Relaxed structures: ZrTi3V2N6

Biaxial strain was applied to ZrTi3V2N6 in the (001) plane. Positive strain is tensile. Indices refer to the conventional cell of the ordered crystal (Pmm2). The atoms and the rest of the lattice relaxed, so that the only stress is the imposed one.

ZrTi3V2N6 (Pmm2), -1.6% biaxial strain in the (001) plane, relaxed in PBEsol (VASP):
{"group": "Pmm2", "cell": {"a": 2.943, "b": 4.177, "c": 9.08}, "sites": [["N", "1b", 0, 0.5, 0.3352], ["N", "1b", 0, 0.5, 0.6673], ["N", "1b", 0, 0.5, 0.9937], ["N", "1c", 0.5, 0, 0.1563], ["N", "1c", 0.5, 0, 0.5167], ["N", "1c", 0.5, 0, 0.8294], ["Ti", "1a", 0, 0, 0.9943], ["Ti", "1d", 0.5, 0.5, 0.1578], ["Ti", "1d", 0.5, 0.5, 0.8288], ["V", "1a", 0, 0, 0.6682], ["V", "1d", 0.5, 0.5, 0.5135], ["Zr", "1a", 0, 0, 0.3387]]}

ZrTi3V2N6 (Pmm2), -0.8% biaxial strain in the (001) plane, relaxed in PBEsol (VASP):
{"group": "Pmm2", "cell": {"a": 2.967, "b": 4.211, "c": 9.021}, "sites": [["N", "1b", 0, 0.5, 0.3352], ["N", "1b", 0, 0.5, 0.6666], ["N", "1b", 0, 0.5, 0.9941], ["N", "1c", 0.5, 0, 0.1565], ["N", "1c", 0.5, 0, 0.517], ["N", "1c", 0.5, 0, 0.8296], ["Ti", "1a", 0, 0, 0.9938], ["Ti", "1d", 0.5, 0.5, 0.1587], ["Ti", "1d", 0.5, 0.5, 0.8284], ["V", "1a", 0, 0, 0.6692], ["V", "1d", 0.5, 0.5, 0.5119], ["Zr", "1a", 0, 0, 0.3391]]}

ZrTi3V2N6 (Pmm2), +0.8% biaxial strain in the (001) plane, relaxed in PBEsol (VASP):
{"group": "Pmm2", "cell": {"a": 3.015, "b": 4.279, "c": 8.918}, "sites": [["N", "1b", 0, 0.5, 0.3354], ["N", "1b", 0, 0.5, 0.6657], ["N", "1b", 0, 0.5, 0.9946], ["N", "1c", 0.5, 0, 0.1569], ["N", "1c", 0.5, 0, 0.5171], ["N", "1c", 0.5, 0, 0.8297], ["Ti", "1a", 0, 0, 0.993], ["Ti", "1d", 0.5, 0.5, 0.1598], ["Ti", "1d", 0.5, 0.5, 0.8279], ["V", "1a", 0, 0, 0.6704], ["V", "1d", 0.5, 0.5, 0.51], ["Zr", "1a", 0, 0, 0.3395]]}

ZrTi3V2N6 (Pmm2), +1.6% biaxial strain in the (001) plane, relaxed in PBEsol (VASP):
{"group": "Pmm2", "cell": {"a": 3.038, "b": 4.313, "c": 8.872}, "sites": [["N", "1b", 0, 0.5, 0.3355], ["N", "1b", 0, 0.5, 0.6654], ["N", "1b", 0, 0.5, 0.9948], ["N", "1c", 0.5, 0, 0.1571], ["N", "1c", 0.5, 0, 0.517], ["N", "1c", 0.5, 0, 0.8297], ["Ti", "1a", 0, 0, 0.9926], ["Ti", "1d", 0.5, 0.5, 0.1602], ["Ti", "1d", 0.5, 0.5, 0.8277], ["V", "1a", 0, 0, 0.6707], ["V", "1d", 0.5, 0.5, 0.5096], ["Zr", "1a", 0, 0, 0.3396]]}

ZrTi3V2N6 (Pmm2), +1.6% biaxial strain in the (001) plane, other dimensions held, relaxed in PBEsol (VASP):
{"group": "Pmm2", "cell": {"a": 3.038, "b": 4.313, "c": 8.967}, "sites": [["N", "1b", 0, 0.5, 0.3355], ["N", "1b", 0, 0.5, 0.6662], ["N", "1b", 0, 0.5, 0.9944], ["N", "1c", 0.5, 0, 0.1571], ["N", "1c", 0.5, 0, 0.5164], ["N", "1c", 0.5, 0, 0.8295], ["Ti", "1a", 0, 0, 0.9932], ["Ti", "1d", 0.5, 0.5, 0.1591], ["Ti", "1d", 0.5, 0.5, 0.828], ["V", "1a", 0, 0, 0.6691], ["V", "1d", 0.5, 0.5, 0.5122], ["Zr", "1a", 0, 0, 0.3393]]}
